Relaxed structures: Ta3C2

In Ta3C2, one Ta atom in 21 (6-fold site) was replaced by Sc or Zr. All runs used one cell of 35 atoms, in which the atoms and the lattice relaxed.

Ta3C2 (R-3m), relaxed in r2SCAN+D3(BJ)-ATM:
{"group": "R-3m", "cell": {"a": 3.127, "c": 22.371}, "sites": [["C", "6c", 0, 0, 0.3919], ["Ta", "3a", 0, 0, 0], ["Ta", "6c", 0, 0, 0.2205]]}

Ta3C2 (R-3m), relaxed in HSE06:
{"group": "R-3m", "cell": {"a": 3.126, "c": 22.388}, "sites": [["C", "6c", 0, 0, 0.3918], ["Ta", "3a", 0, 0, 0], ["Ta", "6c", 0, 0, 0.2208]]}

Ta3C2 (R-3m), relaxed in HISS:
{"group": "R-3m", "cell": {"a": 3.115, "c": 22.348}, "sites": [["C", "6c", 0, 0, 0.3917], ["Ta", "3a", 0, 0, 0], ["Ta", "6c", 0, 0, 0.2208]]}

Sc substituting for Ta (6-fold site) in Ta3C2 (R-3m), 1 in 21, relaxed in r2SCAN:
{"group": "R-3", "cell": {"a": 8.307, "c": 22.427}, "sites": [["C", "6c", 0, 0, 0.3924], ["C", "18f", 0.0476, 0.238, 0.2746], ["C", "18f", 0.0483, 0.2412, 0.0595], ["Sc", "3a", 0, 0, 0], ["Ta", "6c", 0, 0, 0.2208], ["Ta", "18f", 0.0477, 0.2372, 0.8877], ["Ta", "18f", 0.0479, 0.2376, 0.6667], ["Ta", "18f", 0.0509, 0.2384, 0.4464]]}

Sc substituting for Ta (6-fold site) in Ta3C2 (R-3m), 1 in 21, relaxed in PBEsol:
{"group": "R-3", "cell": {"a": 8.269, "c": 22.293}, "sites": [["C", "6c", 0, 0, 0.3924], ["C", "18f", 0.0475, 0.8095, 0.2745], ["C", "18f", 0.0482, 0.8075, 0.0595], ["Sc", "3a", 0, 0, 0], ["Ta", "6c", 0, 0, 0.221], ["Ta", "18f", 0.0477, 0.8104, 0.8878], ["Ta", "18f", 0.0478, 0.8101, 0.6667], ["Ta", "18f", 0.0506, 0.8122, 0.4462]]}

Sc substituting for Ta (6-fold site) in Ta3C2 (R-3m), 1 in 21, relaxed in r2SCAN+D3(BJ)-ATM:
{"group": "R-3", "cell": {"a": 8.289, "c": 22.38}, "sites": [["C", "6c", 0, 0, 0.3924], ["C", "18f", 0.0476, 0.8096, 0.2746], ["C", "18f", 0.0483, 0.8071, 0.0595], ["Sc", "3a", 0, 0, 0], ["Ta", "6c", 0, 0, 0.2207], ["Ta", "18f", 0.0477, 0.8105, 0.8876], ["Ta", "18f", 0.0479, 0.8102, 0.6667], ["Ta", "18f", 0.0508, 0.8124, 0.4465]]}

Sc substituting for Ta (6-fold site) in Ta3C2 (R-3m), 1 in 21, relaxed in HSE06:
{"group": "R-3", "cell": {"a": 8.289, "c": 22.384}, "sites": [["C", "6c", 0, 0, 0.3923], ["C", "18f", 0.0476, 0.8096, 0.2747], ["C", "18f", 0.0483, 0.8073, 0.0594], ["Sc", "3a", 0, 0, 0], ["Ta", "6c", 0, 0, 0.2209], ["Ta", "18f", 0.0477, 0.8105, 0.8879], ["Ta", "18f", 0.0479, 0.8103, 0.6667], ["Ta", "18f", 0.051, 0.8125, 0.4461]]}

Sc substituting for Ta (6-fold site) in Ta3C2 (R-3m), 1 in 21, relaxed in HISS:
{"group": "R-3", "cell": {"a": 8.253, "c": 22.376}, "sites": [["C", "6c", 0, 0, 0.3921], ["C", "18f", 0.0476, 0.8097, 0.2749], ["C", "18f", 0.0483, 0.8071, 0.0592], ["Sc", "3a", 0, 0, 0], ["Ta", "6c", 0, 0, 0.2208], ["Ta", "18f", 0.0478, 0.8105, 0.8877], ["Ta", "18f", 0.048, 0.8102, 0.6667], ["Ta", "18f", 0.0511, 0.8126, 0.4464]]}

Zr substituting for Ta (6-fold site) in Ta3C2 (R-3m), 1 in 21, relaxed in r2SCAN:
{"group": "R-3", "cell": {"a": 8.315, "c": 22.474}, "sites": [["C", "6c", 0, 0, 0.3921], ["C", "18f", 0.0475, 0.238, 0.2747], ["C", "18f", 0.0485, 0.2428, 0.0599], ["Ta", "6c", 0, 0, 0.2207], ["Ta", "18f", 0.0471, 0.2368, 0.6667], ["Ta", "18f", 0.0478, 0.2382, 0.8872], ["Ta", "18f", 0.0501, 0.2382, 0.4462], ["Zr", "3a", 0, 0, 0]]}

Zr substituting for Ta (6-fold site) in Ta3C2 (R-3m), 1 in 21, relaxed in PBEsol:
{"group": "R-3", "cell": {"a": 8.278, "c": 22.336}, "sites": [["C", "6c", 0, 0, 0.3922], ["C", "18f", 0.0474, 0.238, 0.2746], ["C", "18f", 0.0485, 0.2425, 0.0599], ["Ta", "6c", 0, 0, 0.221], ["Ta", "18f", 0.0471, 0.237, 0.6667], ["Ta", "18f", 0.0478, 0.2382, 0.8874], ["Ta", "18f", 0.05, 0.2382, 0.4461], ["Zr", "3a", 0, 0, 0]]}

Zr substituting for Ta (6-fold site) in Ta3C2 (R-3m), 1 in 21, relaxed in r2SCAN+D3(BJ)-ATM:
{"group": "R-3", "cell": {"a": 8.298, "c": 22.425}, "sites": [["C", "6c", 0, 0, 0.3922], ["C", "18f", 0.0475, 0.238, 0.2747], ["C", "18f", 0.0485, 0.2428, 0.0599], ["Ta", "6c", 0, 0, 0.2207], ["Ta", "18f", 0.0471, 0.2368, 0.6667], ["Ta", "18f", 0.0479, 0.2382, 0.8871], ["Ta", "18f", 0.0501, 0.2382, 0.4463], ["Zr", "3a", 0, 0, 0]]}

Zr substituting for Ta (6-fold site) in Ta3C2 (R-3m), 1 in 21, relaxed in HSE06:
{"group": "R-3", "cell": {"a": 8.294, "c": 22.434}, "sites": [["C", "6c", 0, 0, 0.392], ["C", "18f", 0.0475, 0.238, 0.2748], ["C", "18f", 0.0485, 0.2424, 0.0597], ["Ta", "6c", 0, 0, 0.2209], ["Ta", "18f", 0.0472, 0.2369, 0.6667], ["Ta", "18f", 0.0478, 0.2382, 0.8874], ["Ta", "18f", 0.0501, 0.2382, 0.446], ["Zr", "3a", 0, 0, 0]]}

Zr substituting for Ta (6-fold site) in Ta3C2 (R-3m), 1 in 21, relaxed in HISS:
{"group": "R-3", "cell": {"a": 8.264, "c": 22.402}, "sites": [["C", "6c", 0, 0, 0.3919], ["C", "18f", 0.0475, 0.238, 0.2749], ["C", "18f", 0.0485, 0.2425, 0.0595], ["Ta", "6c", 0, 0, 0.2209], ["Ta", "18f", 0.0473, 0.2369, "2/3"], ["Ta", "18f", 0.0479, 0.2382, 0.8874], ["Ta", "18f", 0.0501, 0.2382, 0.4461], ["Zr", "3a", 0, 0, 0]]}
